Relaxed structures: MgCd2SeTe2

One point defect at a time was put into MgCd2SeTe2: Mg vacancy; Te vacancy (next to 4 Cd). The perfect cell has 24 atoms. Its lattice was held, and the atoms relaxed.

MgCd2SeTe2 (P3m1), relaxed in PBE (VASP):
{"group": "P3m1", "cell": {"a": 4.541, "c": 11.13}, "sites": [["Cd", "1b", "1/3", "2/3", 0.6835], ["Cd", "1c", "2/3", "1/3", 0.3319], ["Mg", "1a", 0, 0, 0.9834], ["Se", "1b", "1/3", "2/3", 0.9257], ["Te", "1a", 0, 0, 0.237], ["Te", "1c", "2/3", "1/3", 0.5885]]}

A neutral Mg vacancy in MgCd2SeTe2 (P3m1), 24-atom cell, spin-polarized, relaxed in PBE (VASP):
{"group": "P3m1", "cell": {"a": 9.081, "c": 11.13}, "sites": [["Cd", "1a", 0, 0, 0.3148], ["Cd", "1c", "2/3", "1/3", 0.6712], ["Cd", "3d", 0.1749, 0.3498, 0.6687], ["Cd", "3d", 0.5008, 0.0017, 0.304], ["Mg", "3d", 0.341, 0.1705, 0.022], ["Se", "1a", 0, 0, 0.0748], ["Se", "3d", 0.5051, 0.0101, 0.0706], ["Te", "1b", "1/3", "2/3", 0.7899], ["Te", "1c", "2/3", "1/3", 0.4148], ["Te", "3d", 0.1685, 0.3369, 0.412], ["Te", "3d", 0.3289, 0.1645, 0.7619]]}

A neutral Te vacancy (next to 4 Cd) in MgCd2SeTe2 (P3m1), 24-atom cell, relaxed in PBE (VASP):
23
Lattice="9.0811 0 0 -4.5405 7.8644 0 0 0 11.1297" pbc="T T T"
Mg 4.547 0.001 0.195
Mg 2.301 3.956 0.206
Mg 6.736 3.989 0.248
Mg 4.521 7.808 0.211
Se -0.023 2.626 0.788
Se 4.513 2.607 0.852
Se 2.264 6.538 0.891
Se -2.271 6.615 0.89
Cd -0.458 2.866 3.393
Cd -1.846 7.63 3.518
Cd 4.069 2.245 3.643
Cd 2.439 6.339 3.621
Te 4.753 4.985 4.388
Te -0.09 5.373 4.539
Te 6.754 1.181 4.559
Cd 4.557 5.102 7.171
Cd 6.884 1.364 7.387
Cd -0.074 5.153 7.365
Cd 2.282 1.235 8.117
Te 6.766 3.926 8.529
Te 2.265 3.975 8.477
Te 4.473 7.696 8.473
Te 0.131 7.775 8.485
